Computed properties of Ta4GeSn3 (Cm)

This crystal was derived from Si4GeSn3 (Cm; itself made from Si by substitution) by replacing Si by Ta.

Method
Our DFT code relaxed the cell in r2SCAN, with our DFT code's soft PAW datasets, plane waves to 500 eV, Gaussian smearing of 0.1 eV. A copy was also relaxed with the hybrid HSE06 (our DFT code) and PBEsol (our DFT code).

Computing times, on virtual CPUs of a shared AMD EPYC server
Method | k-points | One run
r2SCAN (our DFT code) | 7×7×7 | 2.4 min on 1 CPU
PBEsol (our DFT code) | 7×7×7 | 83 s on 1 CPU
r2SCAN (our DFT code, second run) | 7×7×7 | 1.7 min on 1 CPU
HSE06 (our DFT code) | 6×6×6 | 66 s on 6 CPUs
One run is the wall time to compute the 8-atom cell from scratch, at fixed geometry with those k-points, plus any analysis of its bands, orbitals and charges, which differs between methods.

An atom moved by 1.5 Å as the cell relaxed, so its bonds may not be those that it was built with. The cell's proportions changed by 67% as it relaxed. HSE06 tends to make a metal's bands too wide and its moments too large, so a GGA is often nearer to measurement. The density of states is a broadened average over interpolated bands, and can be 20% or more from the value at the Fermi level itself.

Structure
The crystal is monoclinic (Cm). Its primitive cell in JSON:
{"lattice_angstrom": [[4.9349, 2.9475, 0.2041], [4.9349, -2.9475, 0.2041], [-0.2587, 0.0, -5.3009]], "species": ["Ta", "Ta", "Ta", "Ta", "Ge", "Sn", "Sn", "Sn"], "fractional": [[0.6152, 0.1088, 0.2066], [0.1088, 0.6152, 0.2066], [0.8976, 0.8976, 0.7173], [0.6269, 0.6269, 0.0396], [0.1199, 0.1199, 0.0482], [0.8688, 0.3852, 0.5299], [0.3852, 0.8688, 0.5299], [0.3776, 0.3776, 0.7218]]}

Properties
Property | r2SCAN | HSE06 | PBEsol
Formation energy (eV/atom) | 0.247 | 0.185 | 0.153
Volume per atom (Å³) | 19.24 | 19.37 | 18.91
Density of states at E_F (states/eV per atom) | 0.67 | 0.54 | 0.71
Highest phonon at Γ (cm⁻¹) | 204 | 230 | 207

It has no band gap in r2SCAN, and the states at the Fermi level are mainly Ta d. It has none in HSE06 either. VdW-DF2 in the program VASP has no result, as it relaxes the crystal to another structure.

Stability
At 0 K, r2SCAN finds no imaginary vibration at the zone centre, though PBEsol finds almost no stiffness against one strain. In r2SCAN it is unstable against its elements.